Crystal record: Pt2HfGeN4 (Cm)

This crystal was modelled from Sn2HfGeN4 (Cm; itself made from SnGeN2 by substitution) by replacing Sn by Pt.

PBE: plane-wave DFT (VASP), gave the structure
PET-OMAD-S: machine-learned potential, relaxed for itself

Computing times, on virtual CPUs of a shared server
Method | k-points | One run
PBE (VASP) | 9×9×9 | 3 min on 8 CPUs
PET-OMAD-S | n/a | under 1 s on 1 CPU
One run is the wall time to compute the 8-atom cell from scratch, at fixed geometry with those k-points, plus any analysis of its bands, orbitals and charges, which differs between methods.

A machine-learned potential finds that this structure, once disturbed, distorts and gains at least 260 meV per atom. The density of states is a broadened average over interpolated bands, and can be 20% or more from the value at the Fermi level itself.

data_Pt2HfGeN4
_symmetry_space_group_name_H-M 'Cm'
_symmetry_Int_Tables_number 8
_cell_length_a 8.686
_cell_length_b 6.005
_cell_length_c 5.292
_cell_angle_alpha 90
_cell_angle_beta 125.68
_cell_angle_gamma 90
loop_
_atom_site_label
_atom_site_fract_x
_atom_site_fract_y
_atom_site_fract_z
N1 0.3596 0 0.0291
N2 0.6367 0 0.7542
N3 0.2436 0.2194 0.4331
Ge1 0.3885 0 0.4
Pt1 0.8847 0 0.7434
Pt2 0.1241 0 0.5858
Hf1 0.6194 0 0.1212

Property | Method and value
Formation energy (eV/atom) | PBE gives 0.362, PET-OMAD-S gives 0.250
Volume per atom (Å³) | PBE gives 14.01, PET-OMAD-S gives 13.10
Density of states at E_F (states/eV per atom) | PBE gives 0.57

It has no band gap in PBE, and the states at the Fermi level are mainly Pt d and N p. Local-orbital WC in the program SIESTA disagrees on the formation energy, giving 0.107 eV/atom.

At 0 K, PET-OMAD-S finds it unstable, with imaginary vibration at the zone centre (down to 151i cm⁻¹). In PBE it is unstable against its elements.